Relaxed structures: PtTe

In PtTe, one Pt atom in 14 was replaced by Ge or Se. All runs used one cell of 28 atoms, in which the atoms and the lattice relaxed.

Ge substituting for Pt in PtTe (R-3m), 1 in 14, relaxed in r2SCAN+rVV10:
{"group": "R3", "cell": {"a": 10.517, "c": 20.134}, "sites": [["Ge", "3a", 0, 0, 0.8614], ["Pt", "3a", 0, 0, 0.1308], ["Pt", "9b", 0.047, 0.8102, 0.7968], ["Pt", "9b", 0.0484, 0.8091, 0.5365], ["Pt", "9b", 0.1427, 0.4273, 0.8698], ["Pt", "9b", 0.1442, 0.4289, 0.1303], ["Te", "3a", 0, 0, 0.4025], ["Te", "3a", 0, 0, 0.5972], ["Te", "9b", 0.0479, 0.8103, 0.0697], ["Te", "9b", 0.048, 0.8101, 0.264], ["Te", "9b", 0.1362, 0.421, 0.6019], ["Te", "9b", 0.1384, 0.4252, 0.4004]]}

Ge substituting for Pt in PtTe (R-3m), 1 in 14, relaxed in rVV10:
{"group": "R3", "cell": {"a": 10.733, "c": 20.589}, "sites": [["Ge", "3a", 0, 0, 0.8608], ["Pt", "3a", 0, 0, 0.1307], ["Pt", "9b", 0.0475, 0.8095, 0.7966], ["Pt", "9b", 0.0481, 0.809, 0.5367], ["Pt", "9b", 0.1426, 0.4276, 0.8701], ["Pt", "9b", 0.144, 0.429, 0.1301], ["Te", "3a", 0, 0, 0.4022], ["Te", "3a", 0, 0, 0.5976], ["Te", "9b", 0.0475, 0.8097, 0.2643], ["Te", "9b", 0.0487, 0.8112, 0.0689], ["Te", "9b", 0.1353, 0.4197, 0.6027], ["Te", "9b", 0.1389, 0.4255, 0.4002]]}

Se substituting for Pt in PtTe (R-3m), 1 in 14, relaxed in r2SCAN+rVV10:
{"group": "R3", "cell": {"a": 10.563, "c": 19.937}, "sites": [["Pt", "3a", 0, 0, 0.1321], ["Pt", "9b", 0.0485, 0.8091, 0.5363], ["Pt", "9b", 0.0486, 0.8112, 0.7958], ["Pt", "9b", 0.1408, 0.4293, 0.8706], ["Pt", "9b", 0.1455, 0.4289, 0.1298], ["Se", "3a", 0, 0, 0.855], ["Te", "3a", 0, 0, 0.4018], ["Te", "3a", 0, 0, 0.5967], ["Te", "9b", 0.0444, 0.8078, 0.0699], ["Te", "9b", 0.0447, 0.8073, 0.2639], ["Te", "9b", 0.1216, 0.4019, 0.6076], ["Te", "9b", 0.1339, 0.4226, 0.3974]]}

Se substituting for Pt in PtTe (R-3m), 1 in 14, relaxed in rVV10:
{"group": "R3", "cell": {"a": 10.775, "c": 20.443}, "sites": [["Pt", "3a", 0, 0, 0.1319], ["Pt", "9b", 0.0487, 0.8094, 0.5363], ["Pt", "9b", 0.049, 0.8108, 0.7958], ["Pt", "9b", 0.1407, 0.4297, 0.8708], ["Pt", "9b", 0.1455, 0.429, 0.1297], ["Se", "3a", 0, 0, 0.855], ["Te", "3a", 0, 0, 0.4015], ["Te", "3a", 0, 0, 0.597], ["Te", "9b", 0.044, 0.8065, 0.2641], ["Te", "9b", 0.0447, 0.8081, 0.0693], ["Te", "9b", 0.1218, 0.4022, 0.6077], ["Te", "9b", 0.1349, 0.4229, 0.3978]]}
